Crystal record: RbScO2 (P4/nmm)

The starting structure is a calculated one from the Alexandria database (agm003126867).

r2SCAN: meta-GGA DFT (VASP), gave the structure
HSE06: hybrid DFT (Quantum ESPRESSO), at the r2SCAN geometry
PBEsol: plane-wave DFT (VASP), relaxed for itself

Computing times, on virtual CPUs of a shared Intel Xeon server
Method | k-points | One run
r2SCAN (VASP) | 6×6×3 | not given
PBEsol (VASP) | 6×6×3 | not given
r2SCAN-L (VASP) | 6×6×3 | not given
LAK (VASP) | 6×6×3 | not given
HSE06 (Quantum ESPRESSO) | 3×3×2 | 2.9 min on 8 CPUs
B1WC (VASP) | 3×3×2 | not given
HSE06+BSE (VASP) | 7×7×3 | not given
One run is the wall time to compute the 8-atom cell from scratch, at fixed geometry with those k-points, plus any analysis of its bands, orbitals and charges, which differs between methods. The time of a method with +BSE in its name includes its semilocal bands and screening, but not the run whose gap it borrows.

For the thermal conductivity, force constants were fitted to randomly displaced supercells, with k-meshes of their own, for the phonons' Boltzmann equation with three-phonon, four-phonon and isotope scattering. The crystal is perfect, ordered and at its 0 K volume, and conduction and scattering by electrons are left out. With r2SCAN or PBEsol, half of about 90 measured crystals came within a fifth and nine in ten within a factor of 2, not counting the softest and most anharmonic, for which no value is given. Where no program gave Born charges under r2SCAN, PBEsol's were used, which in eleven tests changed a value by up to 4%. A learned potential lacks long-range dipole forces, and is typically 10 to 25% from DFT.

The crystal is tetragonal (P4/nmm). Its primitive cell in POSCAR format:
RbScO2
1.0
4.0207 0 0
0 4.0207 0
0 0 8.7331
O Sc Rb
4 2 2
Direct
0 0 0
0.5 0.5 0
0.5 0 0.6995
0 0.5 0.3005
0.5 0 0.9128
0 0.5 0.0872
0.5 0 0.3663
0 0.5 0.6337

Method | Band gap (eV) | Formation energy (eV/atom) | Volume per atom (Å³) | Mean lattice thermal conductivity at 300 K (W/(m K))
r2SCAN | 4.11 | −2.948 | 17.65 | 5.62
HSE06 | 5.13 | n/a | n/a | n/a
PBEsol | 3.55 | −2.770 | 17.28 | 5.07

In r2SCAN the gap is direct; the valence edge is mainly O p; the conduction edge is mainly Sc d. Excitons were added by the Bethe-Salpeter equation (HSE06+BSE, in VASP), on PBEsol bands moved rigidly to the gap of HSE06. In tests, such excitons' binding energies lay up to 35% above those of published calculations. The ions are held still. In a polar crystal their screening weakens the real binding, at times severalfold if it is well under 1 eV. The equation's k-mesh and limited bands can put its refractive index 5% off, or 10% near the absorption edge. HSE06's gap is often 1 to 3 eV too narrow in a wide-gap crystal, and about 1 eV in a thin film, which puts the excitons too low by as much, and an index up to 15% too high. In HSE06+BSE, the lowest direct exciton's binding energy is 1.10 eV, the lowest bright exciton's energy is 4.03 eV and the mean refractive index at 589 nm is 1.89. The binding energy counts from the smallest direct gap, and that exciton is bright.

A sample of this composition has been made, with a cell that fits R-3m (Hoppe et al., 1965).

At 0 K, r2SCAN finds no imaginary vibration at the zone centre.